Crystal record: Hf2TaC2N (Imm2)

Hf2TaC2N was built from Hf2NbC2N (Imm2; itself made from HfC by substitution) by replacing Nb by Ta.

Structure relaxed by r2SCAN in our DFT code. Also run on that structure: RPA@r2SCAN (VASP). Relaxed separately: the machine-learned potential PET-MAD-S 1.6.

Computing times, on virtual CPUs of a shared AMD EPYC server
Method | k-points | One run
r2SCAN (our DFT code) | 13×13×13 | 2.9 min on 1 CPU
r2SCAN (VASP) | 13×13×13 | not given
MS-PBEl (VASP) | 13×13×13 | not given
r2SCAN+SOC (our DFT code) | 13×13×13 | 2.6 min on 4 CPUs
HSE06 (our DFT code) | 11×11×11 | 1.8 min on 12 CPUs
RPA@r2SCAN (VASP) | n/a | not given
PET-MAD-S 1.6 | n/a | under 1 s on 1 CPU
One run is the wall time to compute the 6-atom cell from scratch, at fixed geometry with those k-points, plus any analysis of its bands, orbitals and charges, which differs between methods. The RPA's time for a cell covers about twenty starts of its program, on the primitive cell and several k-meshes, which count as one run.

The formation energy's elemental references include diamond-cubic C. The RPA's numerical error is about 5 meV per atom in a crystal with a clear gap and 15 in one without, or at times three times that, so it doesn't resolve smaller differences. The density of states is a broadened average over interpolated bands, and can be 20% or more from the value at the Fermi level itself.

The crystal is orthorhombic, Imm2 (No. 44), with a = 3.223 Å, b = 4.519 Å, c = 9.673 Å. Its sites are C 2b (1/2, 0, 0.500), 2b (0, 1/2, 0.337); N 2b (1/2, 0, 0.165); Ta 2a (0, 0, 0.994); Hf 2a (0, 0, 0.336), 2a (0, 0, 0.668).

At 0 K, PET-MAD-S 1.6 finds no imaginary vibration in a supercell of 24 atoms.

Method | Formation energy (eV/atom) | Volume per atom (Å³) | Bulk modulus (GPa) | Density of states at E_F (states/eV per atom)
r2SCAN | −1.272 | 11.74 | n/a | 0.26
RPA@r2SCAN | −1.200 | n/a | n/a | n/a
PET-MAD-S 1.6 | −1.267 | 11.77 | 215 | n/a

It has no band gap in r2SCAN, and the states at the Fermi level are mainly Ta d and Hf d. It has none in HSE06 either.